Computed properties of As2Sb2SeTe5 (R3m)

This crystal was derived from Bi2Sb2SeTe5 (R3m; itself made from BiSbTe3 by substitution) by replacing Bi by As.

Structure relaxed by PBE+D3(BJ) in the program VASP. Relaxed separately: the machine-learned potential SevenNet-0+D3(BJ).

Computing times, on virtual CPUs of a shared server
Method | k-points | One run
PBE+D3(BJ) (VASP) | 6×6×6 | 2.2 min on 2 CPUs
SevenNet-0+D3(BJ) | n/a | under 1 s on 1 CPU
One run is the wall time to compute the 10-atom cell from scratch, at fixed geometry with those k-points, plus any analysis of its bands, orbitals and charges, which differs between methods.

Spin-orbit coupling is left out of the properties listed below, though the crystal holds Te.

The crystal is trigonal (R3m). Its primitive cell in POSCAR format:
As2Sb2SeTe5
1.0
2.0555 -3.5602 0
-2.0555 -3.5602 0
0 2.3735 -19.3387
Se Sb Te As
1 2 5 2
Direct
0.998 0.998 0.9941
0.1991 0.1991 0.5972
0.6952 0.6952 0.0856
0.1064 0.1064 0.3191
0.3929 0.3929 0.1788
0.4976 0.4976 0.4927
0.6104 0.6104 0.8313
0.8969 0.8969 0.6907
0.3037 0.3037 0.9112
0.7997 0.7997 0.3992

At 0 K, SevenNet-0+D3(BJ) finds no imaginary vibration in a supercell of 40 atoms.

Band gap (eV): PBE+D3(BJ) gives 0.19
Formation energy (eV/atom): PBE+D3(BJ) gives −0.094, SevenNet-0+D3(BJ) gives −0.115
Volume per atom (Å³): PBE+D3(BJ) gives 28.30, SevenNet-0+D3(BJ) gives 28.34
Bulk modulus (GPa): SevenNet-0+D3(BJ) gives 47

The PBE+D3(BJ) gap is so narrow that the bands may be crossed or inverted.